Relaxed structures: ScAlN2

Films of ScAlN2 with (110) faces were cut to different thicknesses. Each has the bulk's composition, and bare surfaces. Indices refer to the conventional cell of the ordered crystal (P4/mmm). On the cubic axes of the simpler crystal in which Sc and Al aren't told apart, (110) is of the type {100}. The in-plane lattice was held at the bulk's, and all atoms relaxed.

The (110) surface of ScAlN2 (P4/mmm), 6.4 Å film, relaxed in LDA (Quantum ESPRESSO):
12
Lattice="4.2763 0 0 0 4.2575 0 0 0 17.2624" pbc="T T F"
Sc 2.138 0 6.456
N 2.138 2.129 6.474
N 0 0 6.641
Al 0 2.129 6.69
Al 0 0 8.631
N 2.138 0 8.631
N 0 2.129 8.631
Sc 2.138 2.129 8.631
N 0 0 10.621
Al 0 2.129 10.572
Sc 2.138 0 10.806
N 2.138 2.129 10.789

The (110) surface of ScAlN2 (P4/mmm), 8.5 Å film, relaxed in LDA (Quantum ESPRESSO):
16
Lattice="4.2763 0 0 0 4.2575 0 0 0 19.3937" pbc="T T F"
Sc 2.138 0 6.447
N 2.138 2.129 6.484
N 0 0 6.669
Al 0 2.129 6.727
N 2.138 0 8.61
Sc 2.138 2.129 8.643
Al 0 0 8.651
N 0 2.129 8.684
N 0 0 10.71
Al 0 2.129 10.742
Sc 2.138 0 10.75
N 2.138 2.129 10.784
Al 0 0 12.666
N 0 2.129 12.724
N 2.138 0 12.91
Sc 2.138 2.129 12.947

The (110) surface of ScAlN2 (P4/mmm), 10.7 Å film, relaxed in LDA (Quantum ESPRESSO):
20
Lattice="4.2763 0 0 0 4.2575 0 0 0 21.5249" pbc="T T F"
Sc 2.138 0 6.451
N 2.138 2.129 6.482
N 0 0 6.683
Al 0 2.129 6.735
N 2.138 0 8.616
Sc 2.138 2.129 8.636
Al 0 0 8.672
N 0 2.129 8.699
N 0 0 10.762
Sc 2.138 0 10.762
Al 0 2.129 10.762
N 2.138 2.129 10.762
N 0 2.129 12.826
Al 0 0 12.853
N 2.138 0 12.909
Sc 2.138 2.129 12.889
N 0 0 14.842
Al 0 2.129 14.79
N 2.138 2.129 15.043
Sc 2.138 0 15.074

The (110) surface of ScAlN2 (P4/mmm), 12.8 Å film, relaxed in LDA (Quantum ESPRESSO):
24
Lattice="4.2763 0 0 0 4.2575 0 0 0 23.6561" pbc="T T F"
Sc 2.138 0 6.45
N 2.138 2.129 6.484
N 0 0 6.686
Al 0 2.129 6.739
N 2.138 0 8.615
Sc 2.138 2.129 8.64
Al 0 0 8.675
N 0 2.129 8.704
N 0 0 10.78
Sc 2.138 0 10.755
Al 0 2.129 10.783
N 2.138 2.129 10.767
Al 0 0 12.873
N 2.138 0 12.889
N 0 2.129 12.876
Sc 2.138 2.129 12.901
N 0 0 14.952
Sc 2.138 0 15.016
Al 0 2.129 14.982
N 2.138 2.129 15.041
Al 0 0 16.917
N 0 2.129 16.97
N 2.138 0 17.172
Sc 2.138 2.129 17.206
